Crystal record: Li3V3ZnO8 (C2/m)

The starting structure is that of Li3Fe3CoO8 (R-3m), with Fe replaced by V, and Co replaced by Zn.

VASP relaxed the atoms and the lattice in PBE+U, with PBE PAW potentials (Li_sv, O, V_pv, Zn), a 520 eV cutoff, Gaussian smearing of 0.05 eV, U = 3.25 eV on V d and 5×5×5 k-points along the computed cell's own vectors. r2SCAN was run once at that geometry, with no U, from the same starting spins. The spins are collinear and spin–orbit coupling is left out, so no moment has an orbital part. An atom's moment is the part within a sphere round it, so the atoms' moments needn't add up to the cell's. In a test, such moments on V to Ni lay typically 0.2 to 0.4 μB from measured ordered moments. In a test, a search of spin orders like the one below ended with antiparallel spins for three in four known antiferromagnets, and with parallel ones for seven in eight ferromagnets.

Computing times, on virtual CPUs of a shared Intel Xeon server
Method | k-points | Work | Runs | Total CPU time
PBE+U (VASP) | 5×5×5 | 1 cell of 15 atoms, relaxed | 8 | 2.1 h
r2SCAN (VASP) | 5×5×5 | 1 cell of 15 atoms, fixed geometry | 1 | 46 min
A total includes any relaxation, mostly from another method's geometry, and further runs for band edges, spin states, other properties or references, whose cells and meshes can differ.

A machine-learned potential finds that the relaxed structure, once disturbed, distorts and gains about 20 meV per atom or more. The PBE+U formation energy is against the pure elements, each relaxed by the same method but with no U on V. It includes the fitted corrections of Wang et al. (2021) that the Materials Project uses: −0.687 eV for each O and −1.700 eV for each V. In a test on known compounds, such values lay typically 0.05 eV per atom from measured enthalpies, and over 0.18 in one case of ten. It doesn't show whether the crystal is stable against other compounds.

The crystal is monoclinic, C2/m (No. 12), with a = 10.356 Å, b = 5.835 Å, c = 5.991 Å, β = 124.9°. These and the sites are of the conventional cell, and the computed one has 15 atoms.

Element | Site | Position | Spin moment in PBE+U (μB) | Spin moment in r2SCAN (μB)
Li | 4f | 1/4, 1/4, 1/2 | 0.00 | 0.00
Li | 2c | 0, 0, 1/2 | 0.00 | 0.00
O | 4i | 0.2448, 0, 0.2168 | −0.04 | −0.03
O | 8j | 0.4872, 0.2361, 0.2188 | 0.00 | 0.00
O | 4i | 0.7408, 0, 0.2359 | 0.01 | 0.02
V | 4e | 1/4, 1/4, 0 | 1.45 | 1.38
V | 2b | 0, 1/2, 0 | −0.96 | −0.89
Zn | 2a | 0, 0, 0 | 0.00 | 0.00

Net spin moment of the 15-atom cell: PBE+U gives 2.00 μB, r2SCAN gives 2.00 μB
Formation energy: PBE+U gives −2.296 eV/atom
Volume: PBE+U gives 9.90 Å³ per atom

In PBE+U the state given has antiparallel spins that don't cancel, and a gap at the computed k-points. Its spins started with sizes of 3 μB on V. The crystal was first relaxed from a start with parallel spins, and one other pattern of signs was then tried at that geometry. That lay 52 meV per atom of V below the first state, so it was relaxed in its turn and is the one given. The first had parallel spins, with a net moment of 4.00 μB for this cell. An order that wasn't tried may lie lower. The relaxation kept the symmetry of the atoms and their starting spins. Any distortions of under 0.02 Å were then averaged out. The crystal started in the space group R-3m and ended in C2/m. That change may belong to this one state at 0 K, and need not be seen in a sample.